Relaxed structures: WMoGeSi3

One point defect at a time was put into WMoGeSi3: Si-on-Ge antisite; Si-on-W antisite. The perfect cell has 24 atoms. Its lattice was held, and the atoms relaxed.

WMoGeSi3 (P4mm), relaxed in LDA (Quantum ESPRESSO):
{"group": "P4mm", "cell": {"a": 3.204, "c": 7.866}, "sites": [["Ge", "1b", 0.5, 0.5, 0.663], ["Mo", "1a", 0, 0, 0.4942], ["Si", "1a", 0, 0, 0.1669], ["Si", "1a", 0, 0, 0.8412], ["Si", "1b", 0.5, 0.5, 0.3323], ["W", "1b", 0.5, 0.5, 0.0024]]}

A neutral Si-on-Ge antisite in WMoGeSi3 (P4mm), 24-atom cell, relaxed in LDA (Quantum ESPRESSO):
{"group": "I4mm", "cell": {"a": 6.408, "c": 15.732}, "sites": [["Ge", "2a", 0, 0, 0.6681], ["Ge", "4b", 0, 0.5, 0.1681], ["Mo", "8c", 0.2486, 0.2486, 0.2521], ["Si", "2a", 0, 0, 0.1693], ["Si", "2a", 0, 0, 0.3327], ["Si", "2a", 0, 0, 0.8334], ["Si", "4b", 0, 0.5, 0.3336], ["Si", "8c", 0.2477, 0.2477, 0.0803], ["Si", "8c", 0.2493, 0.2493, 0.4168], ["W", "2a", 0, 0, 0.4991], ["W", "2a", 0, 0, 0.9999], ["W", "4b", 0, 0.5, 0.4986]]}

A neutral Si-on-W antisite in WMoGeSi3 (P4mm), 24-atom cell, relaxed in LDA (Quantum ESPRESSO):
{"group": "I4mm", "cell": {"a": 6.408, "c": 15.732}, "sites": [["Ge", "2a", 0, 0, 0.1677], ["Ge", "2a", 0, 0, 0.6681], ["Ge", "4b", 0, 0.5, 0.1692], ["Mo", "8c", 0.2495, 0.2495, 0.754], ["Si", "2a", 0, 0, 0.3335], ["Si", "2a", 0, 0, 0.8331], ["Si", "2a", 0, 0, 0.9917], ["Si", "4b", 0, 0.5, 0.3347], ["Si", "8c", 0.2442, 0.2442, 0.4163], ["Si", "8c", 0.2487, 0.2487, 0.5797], ["W", "2a", 0, 0, 0.4992], ["W", "4b", 0, 0.5, 0.4994]]}
